Relaxed structures: InGaO3

In InGaO3, every O atom was replaced by S or Se. Each began in the structure of InGaO3, and the atoms and the lattice relaxed within its symmetry.

InGaO3 (P63/mmc), relaxed in r2SCAN+D3(BJ) (VASP):
{"group": "P6_3/mmc", "cell": {"a": 3.321, "c": 12.033}, "sites": [["Ga", "2c", "1/3", "2/3", 0.25], ["In", "2a", 0, 0, 0], ["O", "2b", 0, 0, 0.25], ["O", "4f", "1/3", "2/3", 0.0874]]}

InGaS3 (P63/mmc), unstable to distortion according to a learned potential, relaxed in LDA (GPAW):
{"group": "P6_3/mmc", "cell": {"a": 3.946, "c": 15.246}, "sites": [["Ga", "2c", "1/3", "2/3", 0.25], ["In", "2a", 0, 0, 0], ["S", "2b", 0, 0, 0.25], ["S", "4f", "1/3", "2/3", 0.0872]]}

InGaS3 (P63/mmc), unstable to distortion according to a learned potential, relaxed in vdW-DF3-opt2 (Quantum ESPRESSO):
{"group": "P6_3/mmc", "cell": {"a": 3.985, "c": 15.538}, "sites": [["Ga", "2c", "1/3", "2/3", 0.25], ["In", "2a", 0, 0, 0], ["S", "2b", 0, 0, 0.25], ["S", "4f", "1/3", "2/3", 0.0877]]}

InGaS3 (P63/mmc), unstable to distortion according to a learned potential, relaxed in r2SCAN+D3(BJ) (VASP):
{"group": "P6_3/mmc", "cell": {"a": 3.948, "c": 15.464}, "sites": [["Ga", "2c", "1/3", "2/3", 0.25], ["In", "2a", 0, 0, 0], ["S", "2b", 0, 0, 0.25], ["S", "4f", "1/3", "2/3", 0.0879]]}

InGaSe3 (P63/mmc), unstable to distortion according to a learned potential, relaxed in LDA (GPAW):
{"group": "P6_3/mmc", "cell": {"a": 4.154, "c": 16.05}, "sites": [["Ga", "2c", "1/3", "2/3", 0.25], ["In", "2a", 0, 0, 0], ["Se", "2b", 0, 0, 0.25], ["Se", "4f", "1/3", "2/3", 0.0872]]}

InGaSe3 (P63/mmc), unstable to distortion according to a learned potential, relaxed in vdW-DF3-opt2 (Quantum ESPRESSO):
{"group": "P6_3/mmc", "cell": {"a": 4.198, "c": 16.365}, "sites": [["Ga", "2c", "1/3", "2/3", 0.25], ["In", "2a", 0, 0, 0], ["Se", "2b", 0, 0, 0.25], ["Se", "4f", "1/3", "2/3", 0.0874]]}

InGaSe3 (P63/mmc), unstable to distortion according to a learned potential, relaxed in r2SCAN+D3(BJ) (VASP):
{"group": "P6_3/mmc", "cell": {"a": 4.168, "c": 16.307}, "sites": [["Ga", "2c", "1/3", "2/3", 0.25], ["In", "2a", 0, 0, 0], ["Se", "2b", 0, 0, 0.25], ["Se", "4f", "1/3", "2/3", 0.0875]]}
